Relaxed structures: YCuZnP2

One point defect at a time was put into YCuZnP2: P vacancy (next to 1 Cu and 3 Zn); Cu vacancy. The perfect cell has 30 atoms. Its lattice was held, and the atoms relaxed.

YCuZnP2 (P3m1), relaxed in PBEsol (VASP):
{"group": "P3m1", "cell": {"a": 3.921, "c": 6.455}, "sites": [["Cu", "1c", "2/3", "1/3", 0.6411], ["P", "1a", 0, 0, 0.7431], ["P", "1c", "2/3", "1/3", 0.2553], ["Y", "1b", "1/3", "2/3", 0.9861], ["Zn", "1a", 0, 0, 0.3743]]}

A neutral P vacancy (next to 1 Cu and 3 Zn) in YCuZnP2 (P3m1), 30-atom cell, spin-polarized, relaxed in PBEsol (VASP):
{"group": "P31m", "cell": {"a": 6.792, "c": 12.909}, "sites": [["Cu", "1a", 0, 0, 0.3134], ["Cu", "1a", 0, 0, 0.828], ["Cu", "2b", "1/3", "2/3", 0.321], ["Cu", "2b", "1/3", "2/3", 0.8199], ["P", "1a", 0, 0, 0.6278], ["P", "2b", "1/3", "2/3", 0.1345], ["P", "2b", "1/3", "2/3", 0.6284], ["P", "3c", 0, 0.3298, 0.3671], ["P", "3c", 0, 0.331, 0.8748], ["Y", "3c", 0, 0.6525, 0.9958], ["Y", "3c", 0, 0.6659, 0.4912], ["Zn", "3c", 0, 0.2931, 0.1814], ["Zn", "3c", 0, 0.3321, 0.6882]]}

A neutral Cu vacancy in YCuZnP2 (P3m1), 30-atom cell, relaxed in PBEsol (VASP):
{"group": "P31m", "cell": {"a": 6.792, "c": 12.909}, "sites": [["Cu", "1a", 0, 0, 0.8197], ["Cu", "2b", "1/3", "2/3", 0.3225], ["Cu", "2b", "1/3", "2/3", 0.8201], ["P", "1a", 0, 0, 0.1243], ["P", "1a", 0, 0, 0.6278], ["P", "2b", "1/3", "2/3", 0.1283], ["P", "2b", "1/3", "2/3", 0.6267], ["P", "3c", 0, 0.3332, 0.8709], ["P", "3c", 0, 0.3365, 0.3716], ["Y", "3c", 0, 0.6667, 0.9949], ["Y", "3c", 0, 0.6706, 0.4907], ["Zn", "3c", 0, 0.3254, 0.1901], ["Zn", "3c", 0, 0.3342, 0.6859]]}
